Relaxed structures: AlN

Films of AlN with (10-10) faces were cut to different thicknesses. Each has the bulk's composition, and bare surfaces. The in-plane lattice was held at the bulk's, and all atoms relaxed.

The (10-10) surface of AlN (P63mc), 16.1 Å film, relaxed in LDA (VASP):
24
Lattice="4.9532 0 0 0 3.0947 0 0 0 27.2943" pbc="T T F"
N 0.626 1.547 6.552
Al 2.375 1.547 6.751
Al 0.048 0 7.319
N 3.111 0 7.393
N 0.601 0 9.183
Al 2.482 0 9.219
Al 0.027 1.547 10.061
N 3.083 1.547 10.076
N 0.602 1.547 11.86
Al 2.492 1.547 11.868
Al 0.019 0 12.75
N 3.079 0 12.754
N 0.603 0 14.54
Al 2.495 0 14.544
Al 0.015 1.547 15.426
N 3.079 1.547 15.434
N 0.606 1.547 17.219
Al 2.504 1.547 17.234
Al 0.005 0 18.075
N 3.078 0 18.111
N 0.634 0 19.901
Al 2.525 0 19.976
Al 4.852 1.547 20.544
N 3.103 1.547 20.743

The (10-10) surface of AlN (P63mc), 21.4 Å film, relaxed in LDA (VASP):
32
Lattice="4.9532 0 0 0 3.0947 0 0 0 32.6547" pbc="T T F"
N 0.625 1.547 6.551
Al 2.374 1.547 6.75
Al 0.048 0 7.318
N 3.11 0 7.392
N 0.601 0 9.183
Al 2.481 0 9.218
Al 0.027 1.547 10.06
N 3.082 1.547 10.075
N 0.601 1.547 11.86
Al 2.491 1.547 11.867
Al 0.018 0 12.751
N 3.079 0 12.754
N 0.601 0 14.54
Al 2.493 0 14.542
Al 0.017 1.547 15.433
N 3.078 1.547 15.434
N 0.602 1.547 17.221
Al 2.494 1.547 17.222
Al 0.017 0 18.113
N 3.078 0 18.115
N 0.602 0 19.901
Al 2.495 0 19.904
Al 0.014 1.547 20.788
N 3.078 1.547 20.795
N 0.605 1.547 22.58
Al 2.503 1.547 22.595
Al 0.004 0 23.436
N 3.077 0 23.472
N 0.634 0 25.262
Al 2.524 0 25.337
Al 4.851 1.547 25.905
N 3.102 1.547 26.104
